Relaxed structures: FeCo3Pd3

Films of FeCo3Pd3 with (010) faces were cut to different thicknesses. Each has the bulk's composition, and bare surfaces. Indices refer to the conventional cell of the ordered crystal (Imm2). The in-plane lattice was held at the bulk's, and all atoms relaxed.

The (010) surface of FeCo3Pd3 (Imm2), 3.5 Å film, spin-polarized, relaxed in PBEsol:
14
Lattice="18.7306 0 0 0 2.6413 0 0 0 14.7724" pbc="T T F"
Pd 12.114 1.321 6.086
Pd 9.313 1.321 6.297
Co 14.747 1.321 6.477
Pd 17.422 1.321 6.504
Fe 6.494 1.321 6.788
Co 1.464 1.321 6.967
Co 4.002 1.321 6.966
Co 10.83 0 7.805
Co 13.367 0 7.807
Fe 15.859 0 7.984
Co 5.382 0 8.295
Pd 8.057 0 8.268
Pd 18.679 0 8.475
Pd 2.748 0 8.686

The (010) surface of FeCo3Pd3 (Imm2), 3.5 Å film, spin-polarized, relaxed in r2SCAN:
14
Lattice="19.2036 0 0 0 2.7021 0 0 0 14.7724" pbc="T T F"
Pd 9.468 1.351 6.321
Pd 12.437 1.351 6.269
Pd 17.865 1.351 6.404
Co 15.133 1.351 6.57
Co 4.16 1.351 6.837
Fe 6.784 1.351 6.832
Co 1.366 1.351 6.915
Co 10.968 0 7.857
Co 13.762 0 7.935
Fe 16.386 0 7.94
Co 5.531 0 8.203
Pd 8.263 0 8.369
Pd 2.835 0 8.503
Pd 19.07 0 8.451

The (010) surface of FeCo3Pd3 (Imm2), 5.3 Å film, spin-polarized, relaxed in PBEsol:
21
Lattice="18.7306 0 0 0 2.6413 0 0 0 16.5448" pbc="T T F"
Pd 9.436 1.321 6.433
Pd 17.289 1.321 6.405
Co 1.379 1.321 6.526
Co 4.096 1.321 6.576
Fe 6.474 1.321 6.64
Pd 12.14 1.321 6.577
Co 14.732 1.321 6.682
Pd 0.028 0 8.272
Pd 2.709 0 8.272
Co 5.245 0 8.272
Pd 7.942 0 8.272
Co 10.705 0 8.272
Co 13.562 0 8.272
Fe 16.026 0 8.272
Fe 6.474 1.321 9.905
Co 14.732 1.321 9.862
Co 1.379 1.321 10.019
Co 4.096 1.321 9.968
Pd 12.14 1.321 9.968
Pd 9.436 1.321 10.112
Pd 17.289 1.321 10.14

The (010) surface of FeCo3Pd3 (Imm2), 5.3 Å film, spin-polarized, relaxed in r2SCAN:
21
Lattice="19.2036 0 0 0 2.7021 0 0 0 16.5448" pbc="T T F"
Pd 17.704 1.351 6.374
Co 4.137 1.351 6.549
Pd 9.758 1.351 6.461
Pd 12.467 1.351 6.512
Co 1.392 1.351 6.56
Fe 6.591 1.351 6.771
Co 15.123 1.351 6.893
Pd 2.781 0 8.272
Co 5.353 0 8.272
Pd 8.208 0 8.272
Co 11.056 0 8.272
Co 13.735 0 8.272
Fe 16.561 0 8.272
Pd 19.2 0 8.272
Co 15.123 1.351 9.651
Fe 6.591 1.351 9.773
Co 1.392 1.351 9.984
Co 4.137 1.351 9.996
Pd 12.467 1.351 10.033
Pd 9.758 1.351 10.084
Pd 17.704 1.351 10.171

The (010) surface of FeCo3Pd3 (Imm2), 7.1 Å film, spin-polarized, relaxed in PBEsol:
28
Lattice="18.7306 0 0 0 2.6413 0 0 0 18.3171" pbc="T T F"
Pd 9.366 1.321 6.302
Pd 17.288 1.321 6.396
Co 1.571 1.321 6.625
Pd 12.128 1.321 6.573
Co 14.778 1.321 6.617
Fe 6.408 1.321 6.668
Co 4.02 1.321 6.753
Co 10.573 0 8.128
Pd 0.058 0 8.207
Pd 7.946 0 8.199
Co 13.619 0 8.164
Fe 16.007 0 8.25
Co 5.277 0 8.315
Pd 2.711 0 8.513
Pd 12.076 1.321 9.804
Co 14.642 1.321 10.002
Fe 6.642 1.321 10.068
Pd 9.423 1.321 10.11
Pd 17.311 1.321 10.118
Co 1.208 1.321 10.189
Co 4.254 1.321 10.153
Co 13.385 0 11.564
Fe 15.773 0 11.649
Pd 2.763 0 11.744
Co 5.413 0 11.701
Co 10.936 0 11.693
Pd 7.922 0 11.921
Pd 0 0 12.015

The (010) surface of FeCo3Pd3 (Imm2), 7.1 Å film, spin-polarized, relaxed in r2SCAN:
28
Lattice="19.2036 0 0 0 2.7021 0 0 0 18.3171" pbc="T T F"
Pd 9.635 1.351 6.284
Pd 17.668 1.351 6.402
Co 1.598 1.351 6.639
Pd 12.423 1.351 6.561
Co 4.155 1.351 6.838
Fe 6.566 1.351 6.764
Co 15.168 1.351 6.78
Co 10.834 0 8.114
Pd 0.038 0 8.178
Pd 8.184 0 8.174
Co 13.875 0 8.154
Fe 16.483 0 8.3
Pd 2.761 0 8.527
Co 5.435 0 8.463
Pd 12.363 1.351 9.79
Co 15.037 1.351 9.854
Fe 6.881 1.351 10.017
Pd 9.64 1.351 10.139
Pd 17.786 1.351 10.143
Co 1.232 1.351 10.203
Co 4.273 1.351 10.163
Co 5.566 0 11.537
Co 13.757 0 11.479
Fe 16.168 0 11.553
Co 11.2 0 11.678
Pd 2.821 0 11.756
Pd 8.067 0 11.915
Pd 0.033 0 12.033

The (010) surface of FeCo3Pd3 (Imm2), 8.9 Å film, spin-polarized, relaxed in PBEsol:
35
Lattice="18.7306 0 0 0 2.6413 0 0 0 20.0895" pbc="T T F"
Pd 9.453 1.321 6.359
Pd 17.126 1.321 6.387
Pd 12.144 1.321 6.547
Co 1.662 1.321 6.598
Fe 6.446 1.321 6.591
Co 4.045 1.321 6.735
Co 14.663 1.321 6.696
Pd 0.033 0 8.084
Pd 7.956 0 8.166
Co 10.71 0 8.204
Co 5.333 0 8.264
Co 13.498 0 8.296
Fe 15.914 0 8.291
Pd 2.734 0 8.534
Co 1.113 1.321 10.045
Co 4.377 1.321 10.045
Fe 6.692 1.321 10.045
Pd 9.429 1.321 10.045
Pd 12.077 1.321 10.045
Co 14.631 1.321 10.045
Pd 17.301 1.321 10.045
Pd 2.734 0 11.556
Co 5.333 0 11.826
Co 13.498 0 11.793
Fe 15.914 0 11.798
Pd 7.956 0 11.924
Co 10.71 0 11.885
Pd 0.033 0 12.006
Co 4.045 1.321 13.354
Co 14.663 1.321 13.394
Co 1.662 1.321 13.492
Fe 6.446 1.321 13.499
Pd 12.144 1.321 13.542
Pd 9.453 1.321 13.73
Pd 17.126 1.321 13.702

The (010) surface of FeCo3Pd3 (Imm2), 8.9 Å film, spin-polarized, relaxed in r2SCAN:
35
Lattice="19.2036 0 0 0 2.7021 0 0 0 20.0895" pbc="T T F"
Pd 9.7 1.351 6.336
Pd 12.443 1.351 6.507
Pd 17.473 1.351 6.468
Fe 6.673 1.351 6.639
Co 1.691 1.351 6.664
Co 4.2 1.351 6.804
Co 15 1.351 6.919
Pd 0.028 0 8.073
Pd 8.204 0 8.164
Co 10.987 0 8.163
Co 5.527 0 8.3
Co 13.692 0 8.321
Fe 16.332 0 8.379
Pd 2.833 0 8.588
Co 1.124 1.351 10.045
Co 4.543 1.351 10.045
Fe 6.906 1.351 10.045
Pd 9.674 1.351 10.045
Pd 12.326 1.351 10.045
Co 14.966 1.351 10.045
Pd 17.756 1.351 10.045
Pd 2.833 0 11.502
Fe 16.332 0 11.71
Co 5.527 0 11.79
Co 13.692 0 11.768
Pd 8.204 0 11.925
Co 10.987 0 11.926
Pd 0.028 0 12.016
Co 15 1.351 13.17
Co 4.2 1.351 13.285
Co 1.691 1.351 13.425
Fe 6.673 1.351 13.45
Pd 12.443 1.351 13.583
Pd 17.473 1.351 13.622
Pd 9.7 1.351 13.753
